Tetragonal IrCoCu2Al4 from first principles

The starting structure is that of AlCu (Pm-3m), with 1/4 of the Cu replaced by Ir and 1/4 of the Cu replaced by Co in one ordered arrangement.

We optimised the atoms and lattice with plane-wave PBEsol in VASP, keeping the symmetry. We then ran TPSS (VASP) on the result. For comparison we relaxed it with the machine-learned potential PET-OMat-S.

Computing times, on virtual CPUs of a shared server
Method | k-points | One run
PBEsol (VASP) | 13×13×3 | 3.5 min on 2 CPUs
TPSS (VASP) | 13×13×3 | 37 min on 4 CPUs
PET-OMat-S | n/a | under 1 s on 1 CPU
One run is the wall time to compute the 8-atom cell from scratch, at fixed geometry with those k-points, plus any analysis of its bands, orbitals and charges, which differs between methods.

The density of states is a broadened average over interpolated bands, and can be 20% or more from the value at the Fermi level itself. Bulk IrCoCu2Al4 was computed with parallel spins. At its relaxed geometry under PBEsol, the lower of two antiparallel starts ends within 15 meV per magnetic atom, so the true order is left open.

The crystal is tetragonal (P4mm). Its primitive cell in extended XYZ format, in Å:
8
Lattice="-2.9455 0 0 0 -2.9455 0 0 0 11.639" pbc="T T T"
Al 0 0 11.539
Al 0 0 8.865
Al 0 0 5.823
Al 0 0 2.874
Co -1.473 -1.473 10.241
Cu -1.473 -1.473 4.333
Cu -1.473 -1.473 1.399
Ir -1.473 -1.473 7.301

At 0 K, PET-OMat-S finds no imaginary vibration in a supercell of 32 atoms.

Property | PBEsol | PET-OMat-S | TPSS
Formation energy (eV/atom) | −0.496 | −0.489 | n/a
Spin moment per atom (μB) | 0.06 | n/a | 0.08
Volume per atom (Å³) | 12.62 | 12.95 | n/a
Bulk modulus (GPa) | n/a | 152 | n/a
Density of states at E_F (states/eV per atom) | 0.32 | n/a | 0.24

It has no band gap in PBEsol. Local-orbital PBE in the program CP2K has no result, as it failed a test of convergence.